Relaxed structures: Ca2Au4AgAl3

In Ca2Au4AgAl3, one Al atom in 9 (5-fold site) was replaced by In or Hg. All runs used one cell of 30 atoms, in which the atoms and the lattice relaxed.

Ca2Au4AgAl3 (C222), relaxed in r2SCAN+rVV10:
{"group": "C222", "cell": {"a": 6.065, "b": 6.095, "c": 10.996}, "sites": [["Ag", "2a", 0, 0, 0], ["Al", "2b", 0, 0.5, 0], ["Al", "4k", 0.25, 0.25, 0.3748], ["Au", "2c", 0, 0.5, 0.5], ["Au", "2d", 0, 0, 0.5], ["Au", "4k", 0.25, 0.25, 0.1508], ["Ca", "4k", 0.25, 0.25, 0.749]]}

Ca2Au4AgAl3 (C222), relaxed in HSE06:
{"group": "C222", "cell": {"a": 6.128, "b": 6.161, "c": 11.051}, "sites": [["Ag", "2a", 0, 0, 0], ["Al", "2b", 0, 0.5, 0], ["Al", "4k", 0.25, 0.25, 0.3764], ["Au", "2c", 0, 0.5, 0.5], ["Au", "2d", 0, 0, 0.5], ["Au", "4k", 0.25, 0.25, 0.1519], ["Ca", "4k", 0.25, 0.25, 0.7482]]}

In substituting for Al (5-fold site) in Ca2Au4AgAl3 (C222), 1 in 9, relaxed in r2SCAN:
30
Lattice="-4.3477 -4.3528 0 -8.7558 4.413 0 0 0 -10.9553" pbc="T T T"
Ag -4.475 -4.085 -10.905
Al -2.338 -2.068 -10.915
Ag -8.608 -0.228 -10.905
Al -6.397 2.108 -10.915
Au -10.92 0.05 -9.487
Au -6.464 -0.015 -9.249
Au -2.272 0.055 -9.249
Ca -8.746 2.227 -8.367
Ca -4.368 -2.16 -8.135
Ca -4.368 2.2 -8.135
Al -10.92 0.05 -7.011
Al -2.157 -0.019 -6.789
Al -6.578 0.059 -6.789
Au -13.045 0.032 -5.57
Au -8.794 0.068 -5.57
Au -10.899 2.175 -5.579
Au -6.593 2.278 -5.579
Au -6.542 -2.156 -5.484
Au -4.368 0.02 -5.489
Al -4.298 -2.215 -4.235
Al -8.785 -2.098 -4.235
In -8.746 2.227 -3.822
Ca -6.517 -0.014 -2.798
Ca -2.218 0.054 -2.798
Ca -10.92 0.05 -2.528
Au -4.391 -2.098 -1.782
Au -4.345 2.138 -1.782
Au -8.746 2.227 -1.124
Al -6.542 -2.156 -0.013
Ag -4.368 0.02 -0.046

In substituting for Al (5-fold site) in Ca2Au4AgAl3 (C222), 1 in 9, relaxed in PBEsol:
30
Lattice="-4.2734 -4.2828 0 -8.661 4.3969 0 0 0 -10.9936" pbc="T T T"
Al -2.317 -2.012 -10.95
Al -6.306 2.088 -10.95
Ag -4.426 -4.012 -10.944
Ag -8.47 -0.194 -10.944
Au -10.779 0.095 -9.548
Au -6.362 -0.001 -9.266
Au -2.261 0.077 -9.266
Ca -8.642 2.237 -8.431
Ca -8.595 -2.085 -8.165
Ca -4.302 -2.122 -8.165
Al -10.779 0.095 -7.076
Al -2.134 -0.003 -6.821
Al -6.489 0.08 -6.821
Au -8.687 0.122 -5.593
Au -10.748 2.189 -5.61
Au -6.536 2.284 -5.61
Au -8.597 4.351 -5.593
Au -6.448 -2.103 -5.489
Au -4.311 0.038 -5.49
Al -4.217 -2.187 -4.239
Al -8.68 -2.02 -4.239
In -8.642 2.237 -3.806
Ca -6.434 0.011 -2.803
Ca -2.189 0.065 -2.803
Ca -10.779 0.095 -2.484
Au -4.325 -2.054 -1.796
Au -4.298 2.13 -1.796
Au -8.642 2.237 -1.124
Ag -4.311 0.038 -0.053
Al -6.448 -2.103 -0.02

In substituting for Al (5-fold site) in Ca2Au4AgAl3 (C222), 1 in 9, relaxed in HSE06:
30
Lattice="-4.3569 -4.359 0 -8.8353 4.4802 0 0 0 -10.9525" pbc="T T T"
Ag -4.533 -4.062 -10.904
Al -2.369 -2.03 -10.913
Ag -8.619 -0.216 -10.904
Al -6.425 2.111 -10.913
Au -10.993 0.101 -9.556
Au -6.488 -0.003 -9.204
Au -2.307 0.084 -9.204
Ca -8.815 2.281 -8.402
Ca -4.388 -2.154 -8.109
Ca -4.407 2.235 -8.109
Al -10.993 0.101 -7.064
Al -2.161 -0.027 -6.74
Al -6.634 0.108 -6.74
Au -8.881 0.14 -5.574
Au -10.952 2.208 -5.579
Au -6.678 2.353 -5.579
Au -8.749 4.421 -5.574
Au -6.576 -2.139 -5.477
Au -4.397 0.04 -5.478
Al -4.294 -2.229 -4.274
Al -8.857 -2.049 -4.274
In -8.815 2.281 -3.779
Ca -6.561 0.014 -2.822
Ca -2.234 0.067 -2.822
Ca -10.993 0.101 -2.481
Au -4.415 -2.079 -1.815
Au -4.379 2.159 -1.815
Au -8.815 2.281 -1.07
Al -6.576 -2.139 -0.018
Ag -4.397 0.04 -0.044

Hg substituting for Al (5-fold site) in Ca2Au4AgAl3 (C222), 1 in 9, relaxed in r2SCAN:
30
Lattice="-4.316 -4.3343 0 -8.7191 4.4211 0 0 0 -11.018" pbc="T T T"
Al -2.368 -2.05 -10.96
Al -6.322 2.108 -10.96
Ag -4.447 -4.001 -10.947
Ag -8.559 -0.276 -10.947
Au -10.863 0.072 -9.524
Au -6.407 -0.005 -9.3
Au -2.283 0.063 -9.3
Ca -8.705 2.239 -8.45
Ca -8.661 -2.128 -8.172
Ca -4.345 -2.149 -8.172
Al -10.863 0.072 -7.054
Al -2.158 -0.005 -6.841
Al -6.532 0.063 -6.841
Au -8.74 0.112 -5.623
Au -10.81 2.198 -5.645
Au -6.599 2.281 -5.645
Au -8.669 4.367 -5.623
Au -6.503 -2.138 -5.528
Au -4.345 0.029 -5.516
Al -4.248 -2.22 -4.294
Al -8.758 -2.057 -4.294
Hg -8.705 2.239 -3.692
Ca -6.509 0.022 -2.834
Ca -2.181 0.036 -2.834
Ca -10.863 0.072 -2.518
Au -4.365 -2.085 -1.843
Au -4.325 2.143 -1.843
Au -8.705 2.239 -0.959
Ag -4.345 0.029 -0.087
Al -6.503 -2.138 -0.039

Hg substituting for Al (5-fold site) in Ca2Au4AgAl3 (C222), 1 in 9, relaxed in PBEsol:
30
Lattice="-4.2447 -4.2595 0 -8.6487 4.4181 0 0 0 -11.0303" pbc="T T T"
Ag -4.409 -3.928 -10.964
Al -2.347 -1.984 -10.973
Ag -8.431 -0.226 -10.964
Al -6.248 2.09 -10.973
Au -10.745 0.132 -9.586
Au -6.319 0.011 -9.291
Au -2.276 0.095 -9.291
Ca -8.622 2.262 -8.5
Ca -4.285 -2.107 -8.177
Ca -8.556 -2.047 -8.177
Al -10.745 0.132 -7.116
Al -2.135 0.005 -6.848
Al -6.46 0.101 -6.848
Au -8.658 0.179 -5.635
Au -10.685 2.219 -5.649
Au -6.559 2.305 -5.649
Au -8.586 4.345 -5.635
Au -6.42 -2.077 -5.514
Au -4.298 0.053 -5.506
Al -4.173 -2.187 -4.289
Al -8.667 -1.967 -4.289
Hg -8.622 2.262 -3.68
Ca -2.152 0.044 -2.836
Ca -6.444 0.062 -2.836
Ca -10.745 0.132 -2.467
Au -4.314 -2.028 -1.849
Au -4.282 2.134 -1.849
Au -8.622 2.262 -0.968
Ag -4.298 0.053 -0.084
Al -6.42 -2.077 -0.043

Hg substituting for Al (5-fold site) in Ca2Au4AgAl3 (C222), 1 in 9, relaxed in r2SCAN+rVV10:
30
Lattice="-4.2875 -4.298 0 -8.6691 4.3918 0 0 0 -11.0161" pbc="T T T"
Al -2.351 -2.03 -10.96
Al -6.287 2.092 -10.96
Ag -4.42 -3.971 -10.946
Ag -8.505 -0.265 -10.946
Au -10.797 0.078 -9.526
Au -6.369 -0.006 -9.295
Au -2.269 0.069 -9.295
Ca -8.653 2.227 -8.45
Ca -8.609 -2.104 -8.171
Ca -4.316 -2.131 -8.171
Al -10.797 0.078 -7.063
Al -2.145 -0.005 -6.847
Al -6.493 0.067 -6.847
Au -8.687 0.118 -5.623
Au -10.744 2.185 -5.636
Au -6.562 2.269 -5.636
Au -8.62 4.336 -5.623
Au -6.463 -2.118 -5.52
Au -4.319 0.031 -5.517
Al -4.22 -2.202 -4.282
Al -8.705 -2.034 -4.282
Hg -8.653 2.227 -3.692
Ca -6.475 0.031 -2.832
Ca -2.163 0.032 -2.832
Ca -10.797 0.078 -2.521
Au -4.341 -2.064 -1.841
Au -4.297 2.127 -1.841
Au -8.653 2.227 -0.976
Ag -4.319 0.031 -0.082
Al -6.463 -2.118 -0.041

Hg substituting for Al (5-fold site) in Ca2Au4AgAl3 (C222), 1 in 9, relaxed in HSE06:
30
Lattice="-4.3204 -4.3361 0 -8.7968 4.4916 0 0 0 -11.0281" pbc="T T T"
Ag -4.498 -3.984 -10.962
Al -2.389 -2.008 -10.973
Ag -8.567 -0.249 -10.962
Al -6.356 2.112 -10.973
Au -10.931 0.13 -9.602
Au -6.43 0.011 -9.269
Au -2.314 0.093 -9.269
Ca -8.771 2.298 -8.486
Ca -8.704 -2.094 -8.158
Ca -4.362 -2.139 -8.158
Al -10.931 0.13 -7.113
Al -2.165 -0.004 -6.805
Al -6.579 0.108 -6.805
Au -10.866 2.243 -5.657
Au -6.675 2.353 -5.657
Au -8.817 0.178 -5.637
Au -8.724 4.417 -5.637
Au -6.533 -2.116 -5.52
Au -4.372 0.052 -5.505
Al -4.243 -2.227 -4.329
Al -8.823 -2.005 -4.329
Hg -8.771 2.298 -3.672
Ca -6.551 0.051 -2.857
Ca -2.194 0.053 -2.857
Ca -10.931 0.13 -2.462
Au -4.38 -2.065 -1.871
Au -4.365 2.169 -1.871
Au -8.771 2.298 -0.926
Ag -4.372 0.052 -0.083
Al -6.533 -2.116 -0.043
